Relaxed structures: WTi3C4

Films of WTi3C4 with (100) faces were cut to different thicknesses. Each has the bulk's composition, and bare surfaces. The in-plane lattice was held at the bulk's, and all atoms relaxed.

WTi3C4 (I4/mmm), relaxed in r2SCAN:
{"group": "I4/mmm", "cell": {"a": 4.318, "c": 8.67}, "sites": [["C", "4c", 0, 0.5, 0], ["C", "4e", 0, 0, 0.2486], ["Ti", "2a", 0, 0, 0], ["Ti", "4d", 0, 0.5, 0.25], ["W", "2b", 0, 0, 0.5]]}

WTi3C4 (I4/mmm), relaxed in PBEsol:
{"group": "I4/mmm", "cell": {"a": 4.291, "c": 8.604}, "sites": [["C", "4c", 0, 0.5, 0], ["C", "4e", 0, 0, 0.2484], ["Ti", "2a", 0, 0, 0], ["Ti", "4d", 0, 0.5, 0.25], ["W", "2b", 0, 0, 0.5]]}

The (100) surface of WTi3C4 (I4/mmm), 4.3 Å film, relaxed in r2SCAN:
16
Lattice="8.6693 0 0 0 4.3178 0 0 0 15.1453" pbc="T T F"
C 0 0 6.474
C 4.335 0 6.477
C 2.144 2.159 6.465
Ti 4.335 2.159 6.538
C 6.525 2.159 6.465
Ti 2.134 0 6.555
Ti 6.536 0 6.555
W 0 2.159 6.656
W 4.335 0 8.489
Ti 0 0 8.607
Ti 2.201 2.159 8.59
Ti 6.468 2.159 8.59
C 2.191 0 8.68
C 6.479 0 8.68
C 0 2.159 8.668
C 4.335 2.159 8.671

The (100) surface of WTi3C4 (I4/mmm), 4.3 Å film, relaxed in PBEsol:
16
Lattice="8.6044 0 0 0 4.2906 0 0 0 15.1453" pbc="T T F"
C 0 0 6.473
C 4.302 0 6.478
C 2.134 2.145 6.463
Ti 4.302 2.145 6.546
C 6.471 2.145 6.463
Ti 2.12 0 6.561
Ti 6.484 0 6.561
W 0 2.145 6.654
W 4.302 0 8.492
Ti 0 0 8.599
Ti 2.182 2.145 8.584
Ti 6.423 2.145 8.584
C 2.169 0 8.682
C 6.436 0 8.682
C 0 2.145 8.667
C 4.302 2.145 8.672

The (100) surface of WTi3C4 (I4/mmm), 6.4 Å film, relaxed in r2SCAN:
24
Lattice="8.6693 0 0 0 4.3178 0 0 0 17.2905" pbc="T T F"
C 4.335 0 6.447
C 0 0 6.452
C 2.158 2.159 6.453
C 6.512 2.159 6.453
Ti 2.169 0 6.569
Ti 6.501 0 6.569
Ti 4.335 2.159 6.568
W 0 2.159 6.668
Ti 0 0 8.645
C 2.16 0 8.645
W 4.335 0 8.645
C 6.509 0 8.645
C 0 2.159 8.645
Ti 2.21 2.159 8.645
C 4.335 2.159 8.645
Ti 6.46 2.159 8.645
W 0 2.159 10.622
Ti 2.169 0 10.722
Ti 6.501 0 10.722
Ti 4.335 2.159 10.723
C 0 0 10.838
C 4.335 0 10.844
C 2.158 2.159 10.837
C 6.512 2.159 10.837

The (100) surface of WTi3C4 (I4/mmm), 6.4 Å film, relaxed in PBEsol:
24
Lattice="8.6044 0 0 0 4.2906 0 0 0 17.2905" pbc="T T F"
C 0 0 6.461
C 4.302 0 6.459
C 2.146 2.145 6.461
C 6.458 2.145 6.461
Ti 2.15 0 6.583
Ti 6.454 0 6.583
Ti 4.302 2.145 6.582
W 0 2.145 6.673
Ti 0 0 8.645
C 2.141 0 8.645
W 4.302 0 8.645
C 6.463 0 8.645
C 0 2.145 8.645
Ti 2.19 2.145 8.645
C 4.302 2.145 8.645
Ti 6.415 2.145 8.645
W 0 2.145 10.618
Ti 2.15 0 10.708
Ti 6.454 0 10.708
Ti 4.302 2.145 10.709
C 0 0 10.83
C 4.302 0 10.831
C 2.146 2.145 10.829
C 6.458 2.145 10.829

The (100) surface of WTi3C4 (I4/mmm), 8.6 Å film, relaxed in r2SCAN:
32
Lattice="8.6693 0 0 0 4.3178 0 0 0 19.4358" pbc="T T F"
C 0 0 6.44
C 2.155 2.159 6.443
C 6.515 2.159 6.443
C 4.335 0 6.463
Ti 2.162 0 6.56
Ti 6.507 0 6.56
W 0 2.159 6.648
Ti 4.335 2.159 6.551
C 2.157 0 8.613
C 6.513 0 8.613
C 0 2.159 8.604
C 4.335 2.159 8.61
Ti 0 0 8.68
W 4.335 0 8.681
Ti 2.198 2.159 8.669
Ti 6.472 2.159 8.669
C 0 0 10.826
Ti 2.137 0 10.767
C 4.335 0 10.832
Ti 6.532 0 10.767
W 0 2.159 10.755
C 2.178 2.159 10.823
Ti 4.335 2.159 10.755
C 6.491 2.159 10.823
W 4.335 0 12.788
Ti 0 0 12.885
Ti 2.172 2.159 12.876
Ti 6.497 2.159 12.876
C 2.18 0 12.993
C 6.489 0 12.993
C 0 2.159 12.972
C 4.335 2.159 12.996

The (100) surface of WTi3C4 (I4/mmm), 8.6 Å film, relaxed in PBEsol:
32
Lattice="8.6044 0 0 0 4.2906 0 0 0 19.4358" pbc="T T F"
C 0 0 6.455
C 4.302 0 6.478
C 2.143 2.145 6.456
C 6.462 2.145 6.456
Ti 2.144 0 6.581
Ti 6.46 0 6.581
Ti 4.302 2.145 6.57
W 0 2.145 6.66
C 2.138 0 8.623
C 6.466 0 8.623
C 0 2.145 8.617
C 4.302 2.145 8.62
Ti 0 0 8.686
W 4.302 0 8.68
Ti 2.18 2.145 8.675
Ti 6.424 2.145 8.675
Ti 4.302 2.145 10.75
C 0 0 10.816
Ti 2.122 0 10.761
C 4.302 0 10.819
Ti 6.482 0 10.761
W 0 2.145 10.756
C 2.164 2.145 10.813
C 6.44 2.145 10.813
W 4.302 0 12.776
Ti 0 0 12.866
Ti 2.158 2.145 12.855
Ti 6.446 2.145 12.855
C 2.159 0 12.98
C 6.445 0 12.98
C 0 2.145 12.958
C 4.302 2.145 12.981

The (100) surface of WTi3C4 (I4/mmm), 10.7 Å film, relaxed in r2SCAN:
40
Lattice="8.6693 0 0 0 4.3178 0 0 0 21.5811" pbc="T T F"
C 0 0 6.446
C 2.149 2.159 6.444
C 6.52 2.159 6.444
C 4.335 0 6.457
Ti 4.335 2.159 6.547
Ti 2.159 0 6.565
Ti 6.51 0 6.565
W 0 2.159 6.652
C 2.155 0 8.609
C 6.514 0 8.609
C 0 2.159 8.615
C 4.335 2.159 8.603
Ti 0 0 8.677
W 4.335 0 8.687
Ti 2.206 2.159 8.683
Ti 6.464 2.159 8.683
C 0 0 10.791
Ti 2.158 0 10.791
C 4.335 0 10.791
Ti 6.511 0 10.791
W 0 2.159 10.791
C 2.184 2.159 10.791
Ti 4.335 2.159 10.791
C 6.485 2.159 10.791
Ti 0 0 12.905
W 4.335 0 12.895
Ti 2.206 2.159 12.898
Ti 6.464 2.159 12.898
C 2.155 0 12.972
C 6.514 0 12.972
C 0 2.159 12.966
C 4.335 2.159 12.978
W 0 2.159 14.929
Ti 2.159 0 15.017
Ti 6.51 0 15.017
Ti 4.335 2.159 15.034
C 0 0 15.135
C 4.335 0 15.124
C 2.149 2.159 15.137
C 6.52 2.159 15.137

The (100) surface of WTi3C4 (I4/mmm), 10.7 Å film, relaxed in PBEsol:
40
Lattice="8.6044 0 0 0 4.2906 0 0 0 21.5811" pbc="T T F"
C 0 0 6.465
C 4.302 0 6.478
C 2.14 2.145 6.467
C 6.465 2.145 6.467
Ti 2.142 0 6.59
Ti 6.462 0 6.59
Ti 4.302 2.145 6.576
W 0 2.145 6.671
C 2.137 0 8.625
C 6.468 0 8.625
C 0 2.145 8.632
C 4.302 2.145 8.62
Ti 0 0 8.687
W 4.302 0 8.689
Ti 2.187 2.145 8.693
Ti 6.418 2.145 8.693
C 0 0 10.791
Ti 2.141 0 10.791
C 4.302 0 10.791
Ti 6.463 0 10.791
W 0 2.145 10.791
C 2.17 2.145 10.791
Ti 4.302 2.145 10.791
C 6.435 2.145 10.791
Ti 0 0 12.894
W 4.302 0 12.892
C 0 2.145 12.949
Ti 2.187 2.145 12.889
Ti 6.418 2.145 12.889
C 2.137 0 12.956
C 6.468 0 12.956
C 4.302 2.145 12.961
W 0 2.145 14.911
Ti 2.142 0 14.991
Ti 6.462 0 14.991
Ti 4.302 2.145 15.005
C 0 0 15.116
C 4.302 0 15.103
C 2.14 2.145 15.114
C 6.465 2.145 15.114
